Relaxed structures from a DFT study of P on Ca's site in CaF2 (Fm-3m)

They can include metastable forms and reference structures, such as a clean host or a free molecule. Learned potentials proposed many of the starting structures, and made any amorphous part.

A periodic cell (Ca38F78P, charge +3), relaxed in r2SCAN:
117
Lattice="-8.1575 5.4383 8.1575 -8.1575 -8.1575 5.4383 8.1575 5.4383 8.1575" pbc="T T T"
Ca -2.867 -0.037 2.845
F -1.357 1.374 3.776
F -1.396 -1.392 3.974
F -4.063 -4.071 4.07
F -4.111 -1.371 4.128
F -4.091 1.374 4.099
F 1.374 1.388 4.148
Ca -5.434 -5.437 5.418
Ca -5.448 0.002 5.446
Ca 0.005 0.008 5.371
Ca 2.73 2.732 5.435
Ca -2.692 2.766 5.377
Ca -2.734 -2.755 5.48
F -1.349 1.365 6.648
F -4.226 4.076 6.746
F -4.076 -4.075 6.799
F -6.788 -3.969 6.775
F -1.336 -1.37 6.796
F -4.062 -1.339 6.793
F -6.819 -1.243 6.805
F -4.026 1.35 6.771
F 1.347 1.361 6.772
F -6.78 1.544 6.781
F 4.266 4.048 6.76
F -1.371 4.09 6.761
F 1.448 4.107 6.794
F -6.571 -6.62 6.996
F -6.951 4.944 7.858
Ca -5.451 -2.661 8.109
Ca -2.657 0.004 8.11
Ca -5.274 2.614 8.127
Ca 0.021 2.743 8.09
Ca -7.995 -5.337 8.199
Ca -8.164 0.071 8.161
Ca 2.805 5.428 8.16
F 6.202 4.931 8.517
F -1.322 1.379 9.428
F 1.405 1.398 9.443
F -4.103 -4.075 9.454
F -9.452 -4.032 9.507
F -6.744 -3.993 9.535
F -9.485 -1.269 9.513
F -4.095 -1.33 9.476
F -6.793 -1.228 9.512
F -4.026 1.33 9.496
F -6.765 1.586 9.545
F -4.254 4.07 9.51
F -1.395 4.058 9.483
F 1.4 4.08 9.482
F -1.35 -1.358 9.638
F -9.54 1.524 9.579
F 4.129 4.009 9.562
F -8.215 4.738 9.733
Ca -2.838 -2.726 10.687
Ca 0.128 0.092 10.751
Ca -2.702 2.707 10.839
Ca 0.026 5.377 10.825
Ca -8.113 -2.664 10.885
Ca -10.861 -0.004 10.914
Ca -5.404 0.021 10.871
Ca 2.703 2.7 10.895
Ca -5.343 5.566 10.932
Ca -8.151 2.576 11.068
F -0.719 -2.929 12.024
F -6.771 4.079 12.05
F -12.153 -1.368 12.231
F -9.437 -1.357 12.246
F -6.658 -1.36 12.246
F -3.842 -1.353 12.211
F -1.378 1.144 12.169
F -4.094 1.397 12.216
F 1.335 1.439 12.221
F -1.35 3.98 12.211
F -4.056 4.086 12.208
F 1.362 4.101 12.236
F -1.352 6.707 12.184
F 1.366 6.78 12.199
F -9.5 1.315 12.326
F -6.77 1.319 12.303
F -4.029 6.835 12.264
Ca -0.033 7.99 13.455
Ca -10.857 -2.716 13.575
Ca -2.821 0.151 13.593
Ca 0.013 2.723 13.584
Ca -5.434 2.755 13.59
Ca -2.713 5.379 13.561
Ca -8.102 -0.05 13.663
F -0.457 -1.567 13.819
F -6.821 4.077 14.836
F -12.129 -1.378 14.934
F -1.341 1.202 14.944
F -4.091 1.392 14.948
F -4.06 4.062 14.931
F -4.11 6.758 14.92
F -1.419 6.821 14.911
F -9.443 -1.389 14.95
F -6.659 -1.375 14.961
F -3.878 -1.342 14.972
F -9.491 1.352 15.015
F -1.332 4.073 14.952
F -6.782 1.365 15.056
F -0.428 8.847 16.047
Ca -5.453 5.416 16.241
Ca -10.866 -0.023 16.273
Ca -8.153 2.712 16.329
Ca -2.67 2.744 16.314
Ca -2.875 7.98 16.32
P -0.357 10.459 16.318
Ca -5.419 0.034 16.354
F -6.784 4.072 17.529
F -4.043 1.397 17.642
F -4.024 4.111 17.627
F -4.108 6.738 17.681
F -9.539 1.298 17.78
F -6.788 1.347 17.931
Ca -5.357 2.866 18.959
F -6.636 4.301 20.138

A periodic cell (Ca19F40P, charge +1), relaxed in r2SCAN:
60
Lattice="-2.7192 5.4383 8.1575 8.1575 5.4383 2.7192 -8.1575 5.4383 -2.7192" pbc="T T T"
F -6.701 6.88 -1.283
Ca 0.013 5.429 0.012
Ca -5.453 5.455 -0.012
Ca -2.698 8.126 0.033
Ca -2.771 2.812 0.107
F 1.438 6.76 1.331
F 1.494 9.464 1.285
F -4.112 4.12 1.381
F -1.368 4.134 1.411
F 1.348 4.101 1.353
F 4.073 4.112 1.381
F -6.82 6.819 1.386
F -4.075 6.792 1.406
F -1.317 6.779 1.398
F -4.108 9.504 1.353
F -1.422 9.463 1.363
Ca 0.033 8.239 2.619
Ca -2.698 10.885 2.608
Ca -0.005 2.7 2.697
Ca 2.756 5.437 2.714
Ca -5.452 8.142 2.708
Ca -2.714 5.465 2.754
F 1.384 4.076 4.04
F 1.362 6.825 4.01
F 6.786 6.899 3.979
F -4.139 9.555 4.046
F -1.356 9.561 4.034
F -9.953 10.081 4.03
F -4.186 12.217 4.026
F -1.41 12.227 4.026
F 4.05 6.825 4.066
F -6.967 9.495 4.053
F 1.336 9.544 4.056
F -1.354 4.054 4.172
F -4.081 6.825 4.187
F -1.352 6.827 4.204
Ca 0.107 5.439 5.28
Ca -2.708 8.311 5.301
Ca 2.672 8.172 5.401
Ca -5.492 10.869 5.412
Ca -0.01 10.913 5.41
Ca -2.829 13.497 5.354
F 4.082 9.512 6.737
F -3.711 6.305 6.803
F 1.19 6.794 6.774
F -4.058 9.306 6.809
F -6.746 9.533 6.806
F -1.346 9.522 6.77
F 1.335 9.492 6.778
F -4.06 12.066 6.774
F -6.755 12.249 6.789
F 1.379 12.193 6.811
F -1.339 12.426 6.773
F -1.589 6.849 7.152
P -2.576 5.656 7.825
Ca 2.698 10.76 8.099
Ca 0.112 13.514 8.247
Ca 0.056 8.232 8.257
F 3.964 9.3 9.396
F 1.587 12.235 9.526

A periodic cell (Ca38F78P, charge +1), relaxed in r2SCAN:
117
Lattice="-8.1575 5.4383 8.1575 -8.1575 -8.1575 5.4383 8.1575 5.4383 8.1575" pbc="T T T"
F -1.441 -1.438 1.424
Ca -2.679 -0.002 2.68
F -4.058 -4.058 4.113
F -4.068 -1.337 4.084
F -1.344 -1.341 4.121
F 1.338 1.349 4.114
F -4.092 1.37 4.083
F -1.367 1.365 4.068
Ca -2.689 -2.69 5.446
Ca -5.429 0.024 5.435
Ca -2.725 2.692 5.431
Ca 2.693 2.699 5.432
Ca -5.362 -5.343 5.547
Ca -0.002 0.001 5.456
F -6.789 -4.005 6.792
F -4.047 -4.037 6.839
F -6.795 -1.276 6.801
F -4.079 -1.345 6.801
F -4.068 1.349 6.835
F -1.369 1.356 6.797
F 1.354 1.36 6.813
F -6.789 1.576 6.803
F -4.264 4.07 6.8
F -1.442 4.083 6.791
F 1.317 4.087 6.788
F 4.009 4.073 6.792
F -6.684 -6.682 6.908
F -1.347 -1.364 6.872
Ca -0.014 2.748 8.126
Ca -8.158 -5.441 8.153
Ca -5.454 -2.69 8.173
Ca -8.159 0.015 8.174
Ca -2.72 -0.021 8.17
Ca -2.739 5.437 8.163
Ca 2.716 5.427 8.168
Ca -5.366 2.644 8.272
F -9.52 -4.081 9.522
F -6.806 -4.074 9.513
F -4.103 -4.118 9.497
F -9.515 -1.356 9.528
F -6.797 -1.36 9.535
F -4.082 -1.39 9.53
F -9.509 1.335 9.517
F -6.771 1.318 9.542
F -1.359 1.386 9.501
F 1.367 1.387 9.49
F -6.693 4.027 9.474
F -4.026 4.059 9.533
F -1.362 4.073 9.513
F 1.349 4.072 9.516
F 4.047 4.09 9.513
F -1.365 -1.352 9.64
F -4.043 1.315 9.572
Ca -2.794 -2.835 10.834
Ca 0.011 0.13 10.763
Ca -8.152 2.762 10.842
Ca -8.17 -2.715 10.874
Ca -10.865 0.029 10.889
Ca -5.425 -0.021 10.918
Ca -2.722 2.71 10.906
Ca 2.746 2.74 10.884
Ca -5.457 5.43 10.874
Ca -0.005 5.409 10.861
F -0.988 -1.809 12.249
F -9.554 -1.359 12.241
F -3.902 -1.363 12.247
F -12.371 -1.344 12.225
F -1.362 1.18 12.237
F 1.376 1.289 12.219
F -9.508 1.373 12.238
F -1.356 4.007 12.239
F -4.088 4.061 12.243
F 1.365 4.051 12.243
F -1.39 6.748 12.214
F -4.09 6.78 12.232
F 1.321 6.773 12.243
F -6.763 -1.366 12.251
F -6.79 1.36 12.256
F -4.09 1.367 12.279
F -6.801 4.083 12.259
F 1.166 -1.339 12.624
P 0.131 -2.51 13.266
Ca -0.104 8.083 13.548
Ca -8.161 0.008 13.596
Ca -5.468 2.731 13.619
Ca 0.012 2.723 13.607
Ca -2.739 5.412 13.596
Ca -2.799 0.07 13.701
F -12.202 -1.359 14.937
F -9.513 -1.37 14.947
F -1.39 -1.259 14.886
F -1.361 6.735 14.948
F -1.478 9.377 14.879
F -6.811 -1.361 14.961
F -4.116 -1.346 14.97
F -9.507 1.36 14.962
F -6.813 1.361 15.015
F -4.114 1.383 15.003
F -1.362 1.404 14.952
F -6.803 4.077 15.035
F -4.083 4.08 14.964
F -1.344 4.074 14.951
F -4.079 6.794 14.955
Ca -10.878 -0.027 16.302
Ca -5.467 -0.023 16.337
Ca -2.683 2.737 16.308
Ca -5.419 5.466 16.304
Ca -2.723 8.156 16.341
Ca -8.163 2.709 16.353
F -9.524 1.341 17.642
F -4.052 1.357 17.664
F -4.052 4.092 17.651
F -4.085 6.793 17.698
F -6.783 1.34 17.787
F -6.783 4.089 17.832
Ca -5.311 2.717 18.916
F -7.247 1.903 20.355

A periodic cell (Ca19F40P, charge +1), relaxed in r2SCAN:
60
Lattice="-2.7192 5.4383 8.1575 8.1575 5.4383 2.7192 -8.1575 5.4383 -2.7192" pbc="T T T"
F -6.935 6.618 -1.484
F -4.144 4.088 -1.372
F -4.185 6.831 -1.343
Ca -2.747 2.743 -0.082
Ca -0.008 5.429 0.003
Ca -2.678 8.198 0.017
Ca -5.356 5.409 0.078
P 0.21 0.266 0.214
F -6.791 6.806 1.249
F 1.282 9.719 1.286
F -1.362 3.971 1.352
F 1.365 4.01 1.376
F -4.049 4.064 1.354
F 4.073 4.127 1.37
F -1.338 6.739 1.417
F -4.052 6.798 1.369
F 1.36 6.846 1.353
F -4.11 9.526 1.358
F -1.411 9.475 1.467
Ca -2.714 5.438 2.742
Ca 2.747 5.469 2.717
Ca -0.03 8.148 2.742
Ca -5.428 8.155 2.712
Ca -0.015 2.815 2.807
Ca -2.755 10.816 2.752
F 7.139 6.657 3.857
F -9.44 9.467 4.011
F 1.374 9.509 4.036
F -1.378 12.254 3.966
F -1.362 4.11 4.076
F 1.369 4.093 4.084
F -4.069 6.807 4.066
F 1.403 6.793 4.079
F 4.223 6.807 4.074
F -6.764 9.527 4.081
F -4.101 9.521 4.089
F -1.368 9.525 4.125
F -4.124 12.224 4.088
F -1.339 6.818 4.232
Ca 0.029 5.393 5.438
Ca -2.785 8.191 5.424
Ca 2.743 8.153 5.433
Ca -5.474 10.904 5.448
Ca 0.002 10.88 5.405
Ca -2.752 13.612 5.469
F 1.353 12.241 6.742
F -4.085 6.847 6.788
F 1.251 6.828 6.796
F -1.357 9.422 6.809
F -4.106 9.546 6.792
F 1.386 9.548 6.761
F 4.089 9.513 6.759
F -4.114 12.206 6.834
F -1.379 12.168 6.757
F -1.567 6.662 7.149
Ca -0.014 13.582 8.094
Ca 0.106 8.282 8.153
Ca 2.765 10.884 8.166
F 3.996 9.442 9.437
F 1.346 12.259 9.48

A periodic cell (Ca19F40P, charge +1), relaxed in r2SCAN:
60
Lattice="-2.7192 5.4383 8.1575 8.1575 5.4383 2.7192 -8.1575 5.4383 -2.7192" pbc="T T T"
F -4.195 4.041 -1.355
F -6.84 6.668 -1.437
F -4.099 6.788 -1.363
Ca -2.694 2.689 0.021
Ca -0.004 5.439 0.003
Ca -5.379 5.476 0.048
Ca -2.706 8.156 -0.016
F 1.177 9.696 1.143
F 1.384 4.056 1.344
F -6.792 6.793 1.33
F -4.025 9.5 1.345
F -1.215 9.565 1.259
F -4.067 4.085 1.375
F -1.334 4.119 1.406
F 4.074 6.738 1.359
F -4.053 6.801 1.355
F -1.366 6.82 1.368
F 1.356 6.88 1.363
Ca -0.016 2.699 2.708
Ca -2.712 5.419 2.745
Ca 2.735 5.407 2.709
Ca -5.427 8.151 2.703
Ca -2.722 10.879 2.693
Ca -0.058 8.102 2.765
F 1.358 9.504 3.945
F -4.07 6.778 4.041
F -1.393 9.486 4.039
F 1.379 4.076 4.067
F -1.365 6.778 4.118
F 1.345 6.787 4.06
F 4.037 6.785 4.063
F -6.913 9.476 4.068
F -4.134 9.502 4.089
F -4.108 12.203 4.057
F -1.364 12.198 4.1
F -1.35 4.042 4.211
F 6.722 6.866 4.167
F -9.681 9.689 4.351
Ca 0.043 5.459 5.398
Ca 2.711 8.15 5.409
Ca -0.001 10.844 5.405
Ca -5.478 10.853 5.436
Ca -2.768 13.512 5.383
Ca -2.771 8.144 5.466
F -4.167 6.871 6.722
F 1.349 9.493 6.744
F 1.342 6.783 6.784
F -1.375 9.508 6.779
F 4.076 9.475 6.814
F -4.124 9.561 6.826
F -4.095 12.244 6.786
F 1.388 12.188 6.772
F -1.35 12.307 6.793
F -1.399 6.681 6.855
Ca -0.003 8.15 8.133
Ca 2.766 10.862 8.16
Ca 0.102 13.458 8.153
P -2.468 16.057 8.176
F 1.415 9.482 9.482
F 4.229 9.549 9.58

A periodic cell (Ca19F40P, charge -1), relaxed in r2SCAN:
60
Lattice="-2.7192 5.4383 8.1575 8.1575 5.4383 2.7192 -8.1575 5.4383 -2.7192" pbc="T T T"
Ca -5.44 5.465 -0.088
Ca -2.714 2.73 -0.035
Ca -2.694 8.256 -0.019
F 1.256 1.529 1.24
F -4.109 4.134 1.287
F 1.326 4.115 1.325
F -1.386 4.158 1.288
F -6.826 6.844 1.253
F -4.097 6.838 1.294
F -1.369 6.809 1.347
F 1.31 6.761 1.294
F -4.162 9.578 1.315
F 4.022 4.174 1.355
F -1.512 9.437 1.491
F 1.579 9.234 1.674
Ca -5.455 8.184 2.636
Ca -0.083 2.765 2.671
Ca -2.746 5.491 2.652
Ca 2.672 5.501 2.669
Ca -0.068 8.213 2.72
Ca -2.738 10.921 2.663
F -9.639 9.647 3.867
F -1.392 4.137 3.992
F 1.312 4.118 4.014
F -4.091 6.849 3.985
F 1.313 6.847 4.024
F 3.997 6.845 4.031
F -6.792 9.527 3.966
F -4.124 9.565 4.033
F -4.15 12.288 4.029
F -1.402 9.588 4.121
F -1.399 12.286 4.101
F -1.393 6.841 4.167
F 6.64 6.957 4.172
F 1.309 9.609 4.161
Ca 0.032 5.463 5.358
Ca -2.796 8.222 5.399
Ca 2.69 8.234 5.369
Ca -5.495 10.933 5.386
Ca -0.03 10.951 5.43
Ca -2.809 13.636 5.377
F -8.406 10.832 5.457
F -4.185 6.942 6.656
F 1.29 6.91 6.697
F -4.055 9.603 6.737
F 4.062 9.579 6.686
F 1.341 12.302 6.745
F -6.677 9.544 6.764
F -1.347 9.476 6.778
F 1.355 9.594 6.81
F -4.093 12.243 6.762
F -1.38 12.334 6.777
F -6.774 12.35 6.785
P -1.88 5.8 7.803
Ca -2.734 10.916 8.109
Ca 2.717 10.944 8.135
Ca 0.05 8.259 8.164
Ca -0.016 13.683 8.155
F 3.916 9.442 9.323
F 1.297 12.294 9.467

A periodic cell (Ca19F40P, charge -3), relaxed in r2SCAN:
60
Lattice="-2.7192 5.4383 8.1575 8.1575 5.4383 2.7192 -8.1575 5.4383 -2.7192" pbc="T T T"
P -7.369 6.138 -2.136
Ca -2.741 2.716 -0.071
Ca -5.511 5.43 -0.084
Ca -2.703 8.21 -0.052
F -1.367 4.163 1.238
F -4.095 4.086 1.277
F 1.231 6.655 1.347
F -4.087 6.818 1.279
F -1.39 6.791 1.266
F -4.158 9.545 1.324
F 1.355 4.027 1.364
F 4.017 4.117 1.359
F -6.731 6.886 1.382
F -1.567 9.353 1.475
F 1.88 8.925 1.884
F 0.23 11.056 2.327
Ca -0.046 2.613 2.617
Ca -2.728 5.439 2.603
Ca 2.63 5.454 2.677
Ca -5.421 8.189 2.68
Ca -0.035 8.23 2.7
Ca -2.67 10.865 2.707
F -9.318 9.322 3.792
F -1.388 4.092 3.92
F 1.313 4.086 4.044
F -4.081 6.79 3.957
F -1.415 6.79 3.953
F 3.891 6.764 4.009
F -4.048 9.519 4.042
F -6.71 9.559 4.028
F -4.047 12.255 4.027
F 1.267 6.83 4.069
F -1.369 9.517 4.155
F -1.353 12.237 4.217
F 1.356 9.565 4.252
F 6.251 7.213 4.458
Ca -0.019 5.428 5.385
Ca -2.725 8.127 5.435
Ca 2.723 8.165 5.383
Ca -5.398 10.918 5.393
Ca 0.014 10.916 5.45
Ca -2.72 13.646 5.4
F -1.143 6.981 6.522
F -4.301 6.979 6.554
F 4.071 9.544 6.687
F -6.656 9.582 6.71
F -4.028 9.57 6.717
F -4.038 12.227 6.741
F 1.448 6.808 6.761
F 1.372 9.526 6.839
F -1.329 9.563 6.803
F -1.343 12.216 6.849
F -6.731 12.288 6.772
F 1.376 12.281 6.784
Ca -0.009 8.131 8.143
Ca -2.721 10.858 8.111
Ca 2.717 10.887 8.144
Ca -0.012 13.682 8.125
F 3.938 9.407 9.323
F 1.251 12.236 9.466

A periodic cell (Ca38F78P, charge -3), relaxed in r2SCAN:
117
Lattice="-8.1575 5.4383 8.1575 -8.1575 -8.1575 5.4383 8.1575 5.4383 8.1575" pbc="T T T"
F -1.579 -1.579 1.516
F 0.225 0.151 2.367
Ca -2.664 -0.021 2.725
F -4.068 -4.066 4.07
F -4.095 -1.356 4.093
F -4.089 1.353 4.079
F 1.439 1.423 4.15
F -1.376 -1.371 4.17
F -1.355 1.345 4.27
Ca -2.727 -2.71 5.435
Ca -5.441 0.025 5.443
Ca -2.718 2.718 5.438
Ca 2.732 2.728 5.445
Ca -5.45 -5.458 5.457
Ca 0.018 0.023 5.453
P -7.382 -7.468 6.068
F -6.594 3.848 6.551
F -6.757 -4.055 6.832
F -4.056 -4.05 6.808
F -6.788 -1.38 6.79
F -4.082 -1.345 6.8
F -1.369 -1.347 6.803
F -6.818 1.281 6.785
F -4.081 1.368 6.799
F 1.368 1.369 6.845
F -3.991 4.099 6.791
F -1.336 4.08 6.806
F 1.329 4.063 6.8
F 4.01 4.089 6.807
F -1.362 1.37 6.882
Ca -8.179 -5.547 8.099
Ca -8.179 -0.036 8.137
Ca -5.44 -2.731 8.168
Ca -2.725 0.007 8.176
Ca -0.006 2.713 8.186
Ca -5.457 2.778 8.16
F -1.351 -1.358 9.447
F -9.523 -4.094 9.515
F -6.794 -4.09 9.525
F -4.075 -4.072 9.52
F -9.529 -1.406 9.512
F -6.804 -1.427 9.51
F -4.089 -1.353 9.508
F -6.869 1.188 9.461
F -9.537 1.272 9.492
F -4.077 1.363 9.504
F -1.369 1.37 9.547
F 1.353 1.363 9.535
F -3.914 4.131 9.482
F -1.307 4.096 9.521
F 1.337 4.08 9.53
F 3.996 4.081 9.506
F -6.216 3.435 10.109
Ca -5.503 5.408 10.838
Ca -8.162 -2.753 10.85
Ca -2.705 -2.713 10.902
Ca -10.877 0.004 10.863
Ca -5.466 0.022 10.851
Ca -0.017 -0.014 10.931
Ca -2.739 2.74 10.871
Ca 2.72 2.728 10.881
Ca -8.161 2.8 10.874
Ca -0.005 5.46 10.882
F -1.588 -1.166 12.03
F -9.489 -1.352 12.213
F -6.841 -1.364 12.215
F -4.181 -1.365 12.217
F -12.149 -1.347 12.239
F -6.809 1.349 12.229
F -9.526 1.363 12.224
F -4.09 1.36 12.226
F -1.362 1.454 12.235
F -1.357 4.121 12.232
F 1.362 4.126 12.232
F -4.051 6.81 12.248
F -1.355 6.814 12.225
F 1.361 6.816 12.22
F 1.362 1.449 12.25
F -4.058 4.083 12.251
F -6.813 4.088 12.447
Ca -10.863 -2.688 13.593
Ca -5.484 -2.721 13.582
Ca -8.163 0.017 13.568
Ca -2.703 -0.011 13.586
Ca -5.436 2.724 13.579
Ca 0.012 2.725 13.596
Ca -2.728 5.451 13.591
Ca -0.011 8.187 13.611
F -1.52 9.37 14.79
F -4.265 -1.391 14.904
F -6.874 -1.349 14.938
F -9.517 1.367 14.92
F -6.798 1.359 14.91
F -4.087 1.37 14.945
F -1.325 1.485 14.927
F -1.378 4.093 14.938
F -1.363 6.747 14.946
F -12.182 -1.305 14.987
F -9.513 -1.336 14.95
F -6.782 4.084 15.012
F -4.078 4.08 14.964
F -4.09 6.787 14.963
F -1.92 -0.9 15.431
Ca -10.873 0.013 16.323
Ca -5.434 -0.009 16.296
Ca -8.155 2.73 16.295
Ca -2.713 2.686 16.302
Ca -5.441 5.429 16.342
Ca -2.703 8.177 16.3
F -9.514 1.381 17.604
F -6.806 1.375 17.57
F -6.812 4.074 17.635
F -4.085 1.354 17.669
F -4.07 4.067 17.665
F -4.095 6.796 17.679
Ca -5.448 2.708 19.063
F -6.584 4.281 20.177

A periodic cell (Ca38F78P, charge -5), relaxed in r2SCAN:
117
Lattice="-8.1575 5.4383 8.1575 -8.1575 -8.1575 5.4383 8.1575 5.4383 8.1575" pbc="T T T"
F -2.408 -2.31 2.347
Ca -2.805 0.019 2.589
F -4.061 -4.111 4.065
F -4.157 -1.346 4.133
F -4.183 1.333 4.146
F 1.363 1.349 4.14
F -1.231 -1.34 4.225
F -1.3 1.248 4.182
Ca -2.701 -2.689 5.318
Ca -2.703 2.665 5.331
Ca -5.461 -5.463 5.426
Ca 2.73 2.724 5.413
Ca -5.446 0.01 5.463
Ca 0.044 0.007 5.473
F -6.636 3.913 6.594
F -4.072 -4.069 6.763
F -6.814 -4.032 6.796
F -6.752 -1.374 6.797
F -4.06 -1.378 6.801
F -1.357 -1.358 6.808
F -6.746 1.299 6.81
F -4.031 1.331 6.812
F -1.356 1.343 6.817
F 1.383 1.364 6.85
F -1.389 4.049 6.768
F 1.215 4.045 6.773
F -4.018 4.064 6.768
F 3.792 4.124 6.814
F -6.569 -6.618 6.971
Ca -8.351 -5.646 7.954
Ca -8.129 -0.063 8.136
Ca -5.456 2.739 8.128
Ca -5.427 -2.775 8.16
Ca -2.706 -0.063 8.224
Ca -0.04 2.689 8.163
P 6.863 5.538 8.397
F -1.267 -1.452 9.431
F -9.466 1.259 9.355
F -9.455 -4.093 9.5
F -6.78 -4.1 9.511
F -4.067 -4.069 9.496
F -9.528 -1.42 9.482
F -6.792 -1.414 9.501
F -4.119 -1.383 9.503
F -6.805 1.278 9.481
F 1.32 1.337 9.539
F -4.092 1.363 9.501
F -1.373 1.363 9.461
F -4.006 4.082 9.488
F -1.388 4.085 9.506
F 1.2 4.057 9.533
F 3.748 4.115 9.47
F -6.585 3.882 9.672
Ca -8.291 2.843 10.736
Ca -8.18 -2.756 10.82
Ca -10.863 0.053 10.787
Ca -5.456 5.438 10.837
Ca -5.435 0.015 10.861
Ca -0.086 -0.047 10.942
Ca -2.713 2.679 10.888
Ca 2.74 2.706 10.87
Ca -0.048 5.468 10.877
Ca -2.719 -2.672 11.128
F -2.261 -0.449 11.428
F -1.162 1.624 12.123
F -12.175 -1.365 12.201
F -9.546 -1.381 12.176
F -6.945 -1.346 12.183
F -9.494 1.312 12.177
F -6.826 1.392 12.178
F -4.115 1.404 12.234
F -4.053 4.104 12.22
F 1.35 4.146 12.213
F -1.382 4.183 12.247
F -4.084 6.805 12.215
F -1.388 6.812 12.167
F 1.31 6.825 12.24
F -4.391 -1.379 12.276
F 1.431 1.441 12.268
F -6.774 4.112 12.265
Ca -8.194 0.02 13.535
Ca -5.451 2.738 13.529
Ca -10.877 -2.722 13.555
Ca -5.635 -2.723 13.578
Ca 0.045 2.765 13.575
Ca -2.708 5.497 13.616
Ca -0.057 8.201 13.607
Ca -2.81 -0.197 13.661
F -2.126 8.765 14.216
F -9.544 1.378 14.84
F -1.309 1.393 14.754
F -12.155 -1.362 14.924
F -4.423 -1.419 14.93
F -9.546 -1.343 14.905
F -6.825 1.354 14.871
F -4.19 1.42 14.907
F -6.754 4.08 14.932
F -4.057 4.078 14.928
F -1.183 6.586 14.869
F -6.956 -1.33 14.953
F -1.361 4.005 14.958
F -4.083 6.791 14.958
F -2.534 -0.286 16.034
Ca -2.695 2.566 16.24
Ca -10.871 0.043 16.318
Ca -5.412 0.007 16.312
Ca -8.126 2.712 16.25
Ca -5.413 5.424 16.317
Ca -2.752 8.409 16.373
F -9.399 1.351 17.47
F -6.757 1.388 17.575
F -4.041 4.047 17.622
F -6.775 4.075 17.587
F -4.145 6.757 17.643
F -4.082 1.373 17.692
Ca -5.462 2.731 19.036
F -6.619 4.268 20.19

A periodic cell (Ca38F78P, charge -5), relaxed in r2SCAN:
117
Lattice="-8.1575 5.4383 8.1575 -8.1575 -8.1575 5.4383 8.1575 5.4383 8.1575" pbc="T T T"
F -1.523 -1.576 1.507
Ca -2.704 -0.041 2.705
F -4.02 -4.092 4.121
F -4.108 -1.378 4.122
F -1.342 -1.389 4.094
F -4.076 1.332 4.093
F -1.362 1.325 4.182
F 1.375 1.32 4.179
Ca -5.617 -5.59 5.291
Ca -2.74 -2.736 5.417
Ca 0.01 -0.012 5.439
Ca -5.463 0.031 5.476
Ca -2.746 2.71 5.476
Ca 2.772 2.706 5.475
F -6.1 3.454 6.163
F -1.385 -1.358 6.688
F -6.838 -4.067 6.835
F -4.109 -4.133 6.785
F -6.776 -1.404 6.847
F -4.082 -1.399 6.792
F -4.049 1.279 6.808
F -1.344 1.353 6.818
F 1.375 1.361 6.82
F -1.293 4.08 6.801
F 1.304 4.091 6.803
F -6.806 1.203 6.923
F -6.575 -6.644 7.046
F -3.831 3.947 7.014
F 3.82 3.931 7.038
Ca -8.149 -5.509 8.144
Ca -5.432 -2.8 8.147
Ca -5.436 2.712 8.146
Ca 0.012 2.74 8.15
Ca -8.14 -0.066 8.24
Ca -2.722 -0.006 8.223
Ca -2.67 5.393 8.234
Ca 2.694 5.409 8.244
F -1.289 -1.377 9.212
F -4.126 -1.437 9.428
F -1.335 1.452 9.432
F 1.359 1.452 9.446
F -9.503 -4.128 9.532
F -6.799 -4.131 9.548
F -4.092 -4.097 9.527
F -4.103 1.373 9.506
F -6.776 -1.452 9.558
F -9.525 -1.449 9.563
F -9.522 1.221 9.558
F -6.768 1.218 9.575
F -6.623 3.878 9.643
F -3.978 4.044 9.627
F -1.304 4.089 9.58
F 1.329 4.092 9.577
F 4.006 4.064 9.628
Ca -2.479 -2.618 10.825
Ca 0.013 -0.045 10.766
Ca -8.14 2.69 10.824
Ca -8.148 -2.748 10.88
Ca -10.988 -0.078 10.902
Ca -5.263 -0.077 10.919
Ca -2.679 2.596 10.928
Ca 2.711 2.622 10.917
Ca -5.437 5.392 10.861
Ca 0.004 5.478 10.944
F -2.497 -0.222 11.035
F -9.496 -1.382 12.249
F -9.506 1.323 12.201
F -6.75 1.321 12.205
F -6.797 4.044 12.249
F -4.105 -1.581 12.307
F -12.171 -1.545 12.324
F -6.783 -1.377 12.253
F -4.067 1.339 12.341
F -1.219 1.47 12.285
F -4.036 4.056 12.278
F -1.357 4.119 12.281
F 1.357 4.154 12.269
F -4.07 6.766 12.253
F -1.353 6.818 12.254
F 1.351 6.836 12.277
P -0.088 -2.272 12.353
F 1.362 1.545 12.379
Ca -2.423 -0.246 13.382
Ca -8.145 -0.01 13.545
Ca -5.393 2.697 13.589
Ca -2.677 5.475 13.635
Ca -0.019 8.408 13.638
Ca 0.001 2.754 13.661
F -2.155 8.821 14.216
F -9.541 1.324 14.824
F -6.794 1.331 14.835
F -6.751 4.086 14.844
F -1.362 1.366 14.947
F -12.152 -1.409 14.974
F -4.137 -1.382 14.969
F -9.473 -1.349 14.975
F -6.827 -1.345 14.987
F -4.108 1.362 15.018
F -1.364 4.045 15.019
F -4.051 4.062 14.96
F -4.077 6.716 14.967
F -1.282 6.67 15.063
F -1.546 -1.222 15.214
Ca -8.147 2.703 16.151
Ca -10.896 -0.011 16.325
Ca -5.41 0.001 16.339
Ca -2.732 2.641 16.318
Ca -2.697 8.168 16.286
Ca -5.416 5.434 16.372
F -9.489 1.399 17.408
F -6.817 1.401 17.436
F -6.845 4.058 17.371
F -4.032 4.016 17.608
F -4.065 1.345 17.733
F -4.039 6.809 17.664
Ca -5.693 2.836 19.027
F -5.742 5.167 19.281
